Computed properties of Ca3Zn3BiAs2H3 (R3)

Ca3Zn3BiAs2H3 was derived from CaZnSbH (P3m1) by replacing 33.3% of the Sb by Bi in an ordered pattern, then replacing Sb by As.

Method
The geometry is from r2SCAN (our DFT code, 500 eV cutoff) under symmetry constraints. Single-point runs followed with the hybrid HSE06 (VASP). Values from PBEsol (our DFT code) follow a separate relaxation.

Computing times, on virtual CPUs of a shared AMD EPYC server
Method | k-points | One run
r2SCAN (our DFT code) | 4×4×4 | 42 s on 1 CPU
PBEsol (our DFT code) | 4×4×4 | 31 s on 1 CPU
r2SCAN+SOC (our DFT code) | 4×4×4 | 1.7 min on 1 CPU
HSE06 (VASP) | 2×2×2 | not given
DD-RSH-CAM (VASP) | 2×2×2 | not given
One run is the wall time to compute the 12-atom cell from scratch, at fixed geometry with those k-points, plus any analysis of its bands, orbitals and charges, which differs between methods. One run of DD-RSH-CAM (VASP) leaves out the run for its permittivity.

Spin-orbit coupling is left out of the properties listed below, though the crystal holds Bi.

Properties
Property | r2SCAN | HSE06 | PBEsol
Band gap (eV) | 1.46 | 1.77 | 0.94
Formation energy (eV/atom) | −0.688 | n/a | −0.594
Volume per atom (Å³) | 18.23 | n/a | 17.62
Mean static permittivity | 20.3 | n/a | n/a
Bulk modulus (GPa) | n/a | n/a | 54
Harmonic-mean electron mass (m_e) | 0.299 | n/a | 0.265

In r2SCAN the gap is indirect; the valence edge is mainly H s, Bi p and As p. M11-L in the program VASP has no result, as it failed a test of convergence.

Stability
At 0 K, r2SCAN finds no imaginary vibration at the zone centre.

Structure
The crystal is trigonal (R3). Its primitive cell in POSCAR format:
Ca3Zn3BiAs2H3
1.0
4.1998 0 4.7751
-2.0999 3.6371 4.7751
-2.0999 -3.6371 4.7751
H Ca Zn Bi As
3 3 3 1 2
Direct
0.9943 0.3705 0.6904
0.3571 0.661 0.0371
0.7038 0.0238 0.3277
0.0122 0.9779 0.985
0.3112 0.3183 0.3456
0.6517 0.6789 0.6446
0.1063 0.4932 0.8071
0.4738 0.773 0.1599
0.8266 0.1405 0.4396
0.5128 0.1794 0.8461
0.8583 0.525 0.1916
0.1853 0.8519 0.5186

Ca has 3 H at 2.40 to 2.54 Å.